Relaxed structures: CoCu

Films of CoCu with (11-20) faces were cut to different thicknesses. Each has the bulk's composition, and bare surfaces. The in-plane lattice was held at the bulk's, and all atoms relaxed.

The (11-20) surface of CoCu (P-6m2), 9.9 Å film, spin-polarized, relaxed in PBEsol (VASP):
16
Lattice="4.2602 0 0 0 4.1697 0 0 0 21.6328" pbc="T T F"
Cu 2.146 0 6.518
Co 3.477 2.085 6.732
Cu 0.037 0 7.677
Co 1.394 2.085 7.741
Cu 2.15 0 8.956
Co 3.553 2.085 9.01
Cu 0.019 0 10.201
Co 1.425 2.085 10.181
Cu 2.149 0 11.432
Co 3.555 2.085 11.452
Co 1.423 2.085 12.623
Cu 0.02 0 12.677
Co 3.525 2.085 13.891
Cu 2.167 0 13.956
Co 1.347 2.085 14.901
Cu 0.016 0 15.114

The (11-20) surface of CoCu (P-6m2), 12.3 Å film, spin-polarized, relaxed in PBEsol (VASP):
20
Lattice="4.2602 0 0 0 4.1697 0 0 0 24.0994" pbc="T T F"
Cu 2.137 0 6.522
Co 3.469 2.085 6.751
Cu 0.03 0 7.684
Co 1.391 2.085 7.755
Cu 2.146 0 8.959
Co 3.554 2.085 9.029
Cu 0.018 0 10.201
Co 1.428 2.085 10.205
Cu 2.147 0 11.427
Co 3.561 2.085 11.455
Co 1.43 2.085 12.644
Cu 0.017 0 12.673
Cu 2.148 0 13.898
Co 3.558 2.085 13.894
Cu 0.016 0 15.141
Co 1.424 2.085 15.07
Co 3.521 2.085 16.344
Cu 2.16 0 16.416
Co 1.339 2.085 17.349
Cu 0.006 0 17.578
